Crystal record: CaPtCuGa2 (I-4m2)

The starting structure is a calculated one from the Alexandria database (agm005017888).

Method
Our DFT code relaxed the cell in r2SCAN, with our DFT code's soft PAW datasets, plane waves to 500 eV, Gaussian smearing of 0.1 eV. A copy was also relaxed with PBEsol (our DFT code) and the machine-learned potential PET-OMAD-S.

Computing times, on virtual CPUs of a shared AMD EPYC server
Method | k-points | One run
r2SCAN (our DFT code) | 10×10×10 | 77 s on 1 CPU
r2SCAN (VASP) | 10×10×10 | not given
PBEsol (our DFT code) | 10×10×10 | 48 s on 1 CPU
r2SCAN+SOC (our DFT code) | 10×10×10 | 86 s on 2 CPUs
HSE06 (our DFT code) | 10×10×10 | 50 s on 12 CPUs
PET-OMAD-S | n/a | under 1 s on 1 CPU
One run is the wall time to compute the 5-atom cell from scratch, at fixed geometry with those k-points, plus any analysis of its bands, orbitals and charges, which differs between methods.

The density of states is a broadened average over interpolated bands, and can be 20% or more from the value at the Fermi level itself.

Structure
The crystal is tetragonal (I-4m2). Its primitive cell in extended XYZ format, in Å:
5
Lattice="4.1794 0 0 0 -4.1794 0 -2.0897 -2.0897 -5.2059" pbc="T T T"
Ca 0 0 0
Cu 2.09 -4.179 -2.603
Ga 2.09 -2.09 -1.276
Ga 0 -4.179 -3.93
Pt 0 -2.09 -2.603

Stability
At 0 K, PBEsol finds no imaginary vibration at the zone centre.

Properties
Property | Method and value
Formation energy (eV/atom) | r2SCAN gives −0.612, PBEsol gives −0.556, PET-OMAD-S gives −0.562
Volume per atom (Å³) | r2SCAN gives 18.19, PBEsol gives 17.79, PET-OMAD-S gives 17.81
Bulk modulus (GPa) | PBEsol gives 85, PET-OMAD-S gives 82
Density of states at E_F (states/eV per atom) | r2SCAN gives 0.46, PBEsol gives 0.49
Highest phonon at Γ (cm⁻¹) | PBEsol gives 226, PET-OMAD-S gives 226

It has no band gap in r2SCAN. It has none in HSE06 either.